Monoclinic CsKIn2O2 from first principles

CsKIn2O2 was modelled from CsRbIn2O2 (Cm) by replacing Rb by K.

How was it computed?
We optimised the atoms and lattice with plane-wave r2SCAN in VASP, keeping the symmetry. We then ran the hybrid HSE06 (VASP) on the result. For comparison we relaxed it with PBEsol (VASP) and the machine-learned potential MACE-MPA-0.

Computing times, on virtual CPUs of a shared Intel Xeon server
Method | k-points | One run
r2SCAN (VASP) | 10×6×10 | not given
r2SCAN (GPAW) | 10×6×10 | 28 min on 8 CPUs
PBEsol (VASP) | 10×6×10 | not given
LAK (VASP) | 10×6×10 | not given
MS-PBEl (VASP) | 10×6×10 | not given
B1WC (VASP) | 6×3×6 | not given
HSE06 (VASP) | 6×3×6 | not given
MACE-MPA-0 | n/a | under 1 s on 1 CPU
One run is the wall time to compute the 6-atom cell from scratch, at fixed geometry with those k-points, plus any analysis of its bands, orbitals and charges, which differs between methods.

Where are the atoms?
data_CsKIn2O2
_symmetry_space_group_name_H-M 'Cm'
_symmetry_Int_Tables_number 8
_cell_length_a 13.99
_cell_length_b 3.576
_cell_length_c 6.466
_cell_angle_alpha 90
_cell_angle_beta 105.74
_cell_angle_gamma 90
loop_
_atom_site_label
_atom_site_fract_x
_atom_site_fract_y
_atom_site_fract_z
O1 0.6421 0 0.851
O2 0.1437 0 0.4707
K1 0.7625 0 0.3211
In1 0.546 0 0.5186
In2 0.2366 0 0.8093
Cs1 0.9985 0 0.9978

Cs has 3 O at 3.03 to 3.18 Å; K has 3 O at 2.79 to 3.05 Å; In has 3 O at 2.20 to 2.32 Å.

What does the calculation predict?
Property | Method and value
Band gap (eV) | r2SCAN gives 1.03, HSE06 gives 1.27, PBEsol gives 0.70
Formation energy (eV/atom) | r2SCAN gives −1.253, PBEsol gives −1.119, MACE-MPA-0 gives −1.120
Volume per atom (Å³) | r2SCAN gives 25.94, PBEsol gives 24.95, MACE-MPA-0 gives 27.60
Bulk modulus (GPa) | MACE-MPA-0 gives 14
Harmonic-mean electron mass (m_e) | r2SCAN gives 0.506, PBEsol gives 0.441
Harmonic-mean hole mass (m_e) | r2SCAN gives 1.15, PBEsol gives 1.14

In r2SCAN the gap is indirect; the valence edge is mainly In s and O p.

What is known of its stability?
At 0 K, MACE-MPA-0 finds no imaginary vibration in a supercell of 24 atoms.